Relaxed structures: CaMoO4

A uniaxial stress strained CaMoO4 along [110]. Positive strain is tensile. The atoms and the rest of the lattice relaxed, so that the only stress is the imposed one.

CaMoO4 (I41/a), -1.5% uniaxial strain along [110], relaxed in HSE06:
{"group": "C2/c", "cell": {"a": 7.3, "b": 11.501, "c": 5.2, "beta": 134.23}, "sites": [["Ca", "4e", 0, 0.3748, 0.75], ["Mo", "4e", 0, 0.1233, 0.25], ["O", "8f", 0.1474, 0.2079, 0.1545], ["O", "8f", 0.2418, 0.0413, 0.6385]]}

CaMoO4 (I41/a), -1.5% uniaxial strain along [110], relaxed in PBEsol:
{"group": "C2/c", "cell": {"a": 7.25, "b": 11.34, "c": 5.16, "beta": 134.12}, "sites": [["Ca", "4e", 0, 0.3747, 0.75], ["Mo", "4e", 0, 0.1225, 0.25], ["O", "8f", 0.152, 0.2098, 0.158], ["O", "8f", 0.2432, 0.039, 0.6469]]}

CaMoO4 (I41/a), -1.5% uniaxial strain along [110], relaxed in r2SCAN:
{"group": "C2/c", "cell": {"a": 7.28, "b": 11.421, "c": 5.182, "beta": 134.18}, "sites": [["Ca", "4e", 0, 0.3748, 0.75], ["Mo", "4e", 0, 0.123, 0.25], ["O", "8f", 0.1511, 0.2091, 0.1575], ["O", "8f", 0.2426, 0.04, 0.6445]]}

CaMoO4 (I41/a), +1.5% uniaxial strain along [110], relaxed in HSE06:
{"group": "C2/c", "cell": {"a": 7.374, "b": 11.416, "c": 5.254, "beta": 134.29}, "sites": [["Ca", "4e", 0, 0.1254, 0.75], ["Mo", "4e", 0, 0.3764, 0.25], ["O", "8f", 0.1454, 0.2915, 0.1538], ["O", "8f", 0.2403, 0.4592, 0.6342]]}

CaMoO4 (I41/a), +1.5% uniaxial strain along [110], relaxed in PBEsol:
{"group": "C2/c", "cell": {"a": 7.317, "b": 11.265, "c": 5.209, "beta": 134.18}, "sites": [["Ca", "4e", 0, 0.1254, 0.75], ["Mo", "4e", 0, 0.3771, 0.25], ["O", "8f", 0.1507, 0.2897, 0.1578], ["O", "8f", 0.2419, 0.4614, 0.6432]]}

CaMoO4 (I41/a), +1.5% uniaxial strain along [110], relaxed in r2SCAN:
{"group": "C2/c", "cell": {"a": 7.351, "b": 11.34, "c": 5.235, "beta": 134.23}, "sites": [["Ca", "4e", 0, 0.1253, 0.75], ["Mo", "4e", 0, 0.3767, 0.25], ["O", "8f", 0.1496, 0.2903, 0.1573], ["O", "8f", 0.2412, 0.4604, 0.6407]]}

CaMoO4 (I41/a), +3% uniaxial strain along [110], relaxed in HSE06:
{"group": "C2/c", "cell": {"a": 7.342, "b": 11.371, "c": 5.273, "beta": 133.64}, "sites": [["Ca", "4e", 0, 0.126, 0.75], ["Mo", "4e", 0, 0.3775, 0.25], ["O", "8f", 0.1449, 0.2914, 0.1532], ["O", "8f", 0.2389, 0.46, 0.6299]]}

CaMoO4 (I41/a), +3% uniaxial strain along [110], relaxed in PBEsol:
{"group": "C2/c", "cell": {"a": 7.276, "b": 11.222, "c": 5.218, "beta": 133.41}, "sites": [["Ca", "4e", 0, 0.1259, 0.75], ["Mo", "4e", 0, 0.3789, 0.25], ["O", "8f", 0.1498, 0.2898, 0.1571], ["O", "8f", 0.2405, 0.4621, 0.6407]]}

CaMoO4 (I41/a), +3% uniaxial strain along [110], relaxed in r2SCAN:
{"group": "C2/c", "cell": {"a": 7.316, "b": 11.297, "c": 5.248, "beta": 133.51}, "sites": [["Ca", "4e", 0, 0.1258, 0.75], ["Mo", "4e", 0, 0.3781, 0.25], ["O", "8f", 0.1489, 0.2903, 0.1566], ["O", "8f", 0.2399, 0.461, 0.6375]]}

CaMoO4 (I41/a), +3% uniaxial strain along [110], other dimensions held, relaxed in HSE06:
{"group": "C2/c", "cell": {"a": 7.411, "b": 11.461, "c": 5.32, "beta": 134.15}, "sites": [["Ca", "4e", 0, 0.1259, 0.75], ["Mo", "4e", 0, 0.3766, 0.25], ["O", "8f", 0.1432, 0.2918, 0.1521], ["O", "8f", 0.2393, 0.4593, 0.6278]]}

CaMoO4 (I41/a), +3% uniaxial strain along [110], other dimensions held, relaxed in PBEsol:
{"group": "C2/c", "cell": {"a": 7.361, "b": 11.305, "c": 5.284, "beta": 134.15}, "sites": [["Ca", "4e", 0, 0.1258, 0.75], ["Mo", "4e", 0, 0.377, 0.25], ["O", "8f", 0.1485, 0.2899, 0.1564], ["O", "8f", 0.241, 0.4612, 0.6366]]}

CaMoO4 (I41/a), +3% uniaxial strain along [110], other dimensions held, relaxed in r2SCAN:
{"group": "C2/c", "cell": {"a": 7.391, "b": 11.383, "c": 5.305, "beta": 134.15}, "sites": [["Ca", "4e", 0, 0.1257, 0.75], ["Mo", "4e", 0, 0.3767, 0.25], ["O", "8f", 0.1476, 0.2906, 0.1559], ["O", "8f", 0.2403, 0.4603, 0.6344]]}
